Crystal record: ReInAl2 (I4/mmm)

ReInAl2 was derived from MnGaAl2 (I4/mmm) by replacing Ga by In, then replacing Mn by Re.

We optimised the atoms and lattice with plane-wave PBEsol in our DFT code, keeping the symmetry. For comparison we relaxed it with the hybrid HSE06 (our DFT code), the machine-learned potential SevenNet-0 and r2SCAN (VASP).

Computing times, on virtual CPUs of a shared AMD EPYC server
Method | k-points | One run
PBEsol (our DFT code) | 12×12×12 | 22 s on 1 CPU
r2SCAN (VASP) | 12×12×12 | not given
r2SCAN-L (VASP) | 12×12×12 | not given
HSE06 (our DFT code) | 10×10×10 | 24 s on 6 CPUs
SevenNet-0 | n/a | under 1 s on 1 CPU
One run is the wall time to compute the 4-atom cell from scratch, at fixed geometry with those k-points, plus any analysis of its bands, orbitals and charges, which differs between methods.

A machine-learned potential finds that this structure, once disturbed, distorts and gains at least 67 meV per atom. The Fermi velocity is from interpolated bands, which at times puts it 10 to 20% too low. HSE06 tends to make a metal's bands too wide and its moments too large, so a GGA is often nearer to measurement. The density of states is a broadened average over interpolated bands, and can be 20% or more from the value at the Fermi level itself.

Tetragonal, I4/mmm (No. 139), with a = 4.018 Å, c = 7.929 Å
Al 4d (0, 1/2, 1/4)
Re 2a (0, 0, 0)
In 2b (0, 0, 1/2)

Property | PBEsol | HSE06 | SevenNet-0 | r2SCAN
Formation energy (eV/atom) | 0.151 | 0.117 | 0.072 | 0.111
Volume per atom (Å³) | 16.00 | 16.03 | 16.14 | 16.09
Bulk modulus (GPa) | 149 | 154 | n/a | n/a
Density of states at E_F (states/eV per atom) | 0.47 | 0.23 | n/a | 0.38
Shear modulus (GPa) | 58 | 66 | n/a | n/a
Highest phonon at Γ (cm⁻¹) | 311 | 319 | 260 | 316
Mean Fermi velocity (10⁵ m/s) | 3.7 | 5.2 | n/a | 4.2

It has no band gap in PBEsol, and the states at the Fermi level are mainly Re d. It has none in HSE06 either. OFR2 in the program VASP has no result, as it failed a test of convergence.

At 0 K, PBEsol finds no imaginary vibration at the zone centre, though SevenNet-0 finds almost no stiffness against one strain. In PBEsol it is unstable against its elements.